Computed properties of Cu4Bi3SbS8 (Pm)

Cu4Bi3SbS8 was modelled from CuBiS2 (Pnma) by replacing 25% of the Bi by Sb in an ordered pattern.

Method
We optimised the atoms and lattice with plane-wave PBEsol in our DFT code, keeping the symmetry. We then ran the hybrid HSEsol (VASP) on the result. For comparison we relaxed it with the machine-learned potential PET-OMAD-S.

Computing times, on virtual CPUs of a shared Intel Xeon (Granite Rapids) server
Method | k-points | One run
PBEsol (our DFT code) | 4×7×2 | 4.3 min on 1 CPU
r2SCAN (our DFT code) | 4×7×2 | 2.1 min on 2 CPUs
HSEsol (VASP) | 2×4×1 | not given
PET-OMAD-S | n/a | under 1 s on 1 CPU
One run is the wall time to compute the 16-atom cell from scratch, at fixed geometry with those k-points, plus any analysis of its bands, orbitals and charges, which differs between methods.

The HSEsol k-mesh misses a band edge, which was reached by a step of 0.21 eV along the PBEsol bands. Spin-orbit coupling is left out of the properties listed below, though the crystal holds Bi. The formation energy's elemental references include the S8 molecule.

Structure
The crystal is monoclinic, Pm (No. 6), with a = 6.120 Å, b = 3.848 Å, c = 14.177 Å, β = 90.1°. Its sites are S 1a (0.122, 0, 0.1759), 1b (0.882, 1/2, 0.8203), 1a (0.620, 0, 0.3180), 1b (0.380, 1/2, 0.6822), 1b (0.624, 1/2, 0.0994), 1a (0.862, 0, 0.5983), 1b (0.140, 1/2, 0.3999), 1a (0.362, 0, 0.9063); Cu 1b (0.747, 1/2, 0.6715), 1b (0.249, 1/2, 0.8312), 1a (0.252, 0, 0.3260), 1a (0.752, 0, 0.1688); Sb 1b (0.229, 1/2, 0.0601); Bi 1a (0.777, 0, 0.9422), 1b (0.728, 1/2, 0.4397), 1a (0.273, 0, 0.5602).

Properties
Method | Band gap (eV) | Formation energy (eV/atom) | Volume per atom (Å³) | Bulk modulus (GPa)
PBEsol | 0.42 | −0.319 | 20.87 | n/a
HSEsol | 1.21 | n/a | n/a | n/a
PET-OMAD-S | n/a | −0.321 | 20.86 | 58

In PBEsol the gap is indirect; the valence edge is mainly S p and Cu d.

Stability
At 0 K, PET-OMAD-S finds no imaginary vibration in a supercell of 64 atoms.